Monoclinic BiMnO2F2 from first principles

The starting structure is that of SbFeO2F2 (C2/c), with Fe replaced by Mn, and Sb replaced by Bi.

VASP relaxed the atoms and the lattice in PBE+U, with PBE PAW potentials (O, F, Mn_pv, Bi), a 520 eV cutoff, Gaussian smearing of 0.05 eV, U = 3.9 eV on Mn d and 5×5×4 k-points along the computed cell's own vectors. r2SCAN was run once at that geometry, with no U, from the same starting spins. The spins are collinear and spin–orbit coupling is left out, so no moment has an orbital part. An atom's moment is the part within a sphere round it, so the atoms' moments needn't add up to the cell's. In a test, such moments on V to Ni lay typically 0.2 to 0.4 μB from measured ordered moments. In a test, a search of spin orders like the one below ended with antiparallel spins for three in four known antiferromagnets, and with parallel ones for seven in eight ferromagnets.

Computing times, on virtual CPUs of a shared Intel Xeon server
Method | k-points | Work | Runs | Total CPU time
PBE+U (VASP) | 5×5×4 | 1 cell of 12 atoms, relaxed | 6 | 3.3 h
r2SCAN (VASP) | 5×5×4 | 1 cell of 12 atoms, fixed geometry | 1 | 81 min
A total includes any relaxation, mostly from another method's geometry, and further runs for band edges, spin states, other properties or references, whose cells and meshes can differ.

The PBE+U formation energy is against the pure elements, each relaxed by the same method but with no U on Mn. It includes the fitted corrections of Wang et al. (2021) that the Materials Project uses: −0.687 eV for each O, −0.462 eV for each F and −1.668 eV for each Mn. In a test on known compounds, such values lay typically 0.05 eV per atom from measured enthalpies, and over 0.18 in one case of ten. It doesn't show whether the crystal is stable against other compounds.

Property | Method and value
Net spin moment of the 12-atom cell | PBE+U gives 8.00 μB, r2SCAN gives 7.99 μB
Formation energy | PBE+U gives −2.289 eV/atom
Volume | PBE+U gives 14.44 Å³ per atom

In PBE+U the state given has parallel spins, and a gap at the computed k-points. Its spins started with sizes of 5 μB on Mn. The crystal was first relaxed from a start with parallel spins, and two other patterns of signs were then tried at that geometry. The first state is the one given. The nearest other had antiparallel spins that cancel, and lay within 1 meV per atom of Mn of it, above or below. So small a difference leaves the true order open. The relaxation kept the symmetry of the atoms and their starting spins. Any distortions of under 0.02 Å were then averaged out.

The crystal is monoclinic (C2/c). Its 12-atom cell in extended XYZ format, in Å:
12
Lattice="5.8751 -2.5862 -0.0452 5.8751 2.5862 -0.0452 -1.3448 0 5.7116" pbc="T T T"
O -0.113 0.486 5.519
O 9.846 0.486 2.958
O 10.519 -0.486 0.102
O 0.559 -0.486 2.663
F 7.874 0.134 0.89
F 3.203 0.134 1.875
F 2.531 -0.134 4.731
F 7.202 -0.134 3.746
Mn 2.938 1.293 -0.023
Mn 2.265 -1.293 2.833
Bi 5.539 -1.55 1.383
Bi 4.866 1.55 4.238

Spin moments in μB, in the same order of atoms:
PBE+U: −0.02 −0.02 −0.02 −0.02 0.02 0.02 0.02 0.02 3.88 3.88 0.02 0.02
r2SCAN: 0.00 0.00 0.00 0.00 0.04 0.04 0.04 0.04 3.77 3.77 0.03 0.03